Ba2CrSi2O8 (P4bm)

This crystal was derived from Ba2TiSi2O8 (P4bm) by replacing Ti by Cr.

Structure relaxed by PBE in the program Quantum ESPRESSO. Relaxed separately: the machine-learned potential MACE-MPA-0.

Computing times, on virtual CPUs of a shared server
Method | k-points | One run
PBE (Quantum ESPRESSO) | 3×3×4 | 2.9 min on 16 CPUs
MACE-MPA-0 | n/a | under 1 s on 1 CPU
One run is the wall time to compute the 26-atom cell from scratch, at fixed geometry with those k-points, plus any analysis of its bands, orbitals and charges, which differs between methods.

Bulk Ba2CrSi2O8 was computed with parallel spins. At its relaxed geometry under PBE, one antiparallel start ends about 50 meV per magnetic atom higher, and no other order was tried.

The crystal is tetragonal, P4bm (No. 100), with a = 8.550 Å, c = 5.322 Å. Its sites are O 2a (0, 0, 0.229), 8d (0.079, 0.204, 0.641), 2b (0, 1/2, 0.621), 4c (0.129, 0.371, 0.205); Si 4c (0.130, 0.370, 0.507); Cr 2a (0, 0, 0.542); Ba 4c (0.328, 0.172, 0.989). Ba has 8 O at 2.67 to 3.03 Å; Cr has 5 O at 1.67 to 1.95 Å; Si has 4 O at 1.61 to 1.69 Å.

Property | PBE | MACE-MPA-0
Band gap (eV) | 0.03 | n/a
Formation energy (eV/atom) | −2.699 | n/a
Spin moment per atom (μB) | 0.15 | n/a
Volume per atom (Å³) | 14.96 | 15.05
Bulk modulus (GPa) | n/a | 82

The PBE gap is so narrow that the bands may be crossed or inverted.

At 0 K, MACE-MPA-0 finds no imaginary vibration in a supercell of 52 atoms.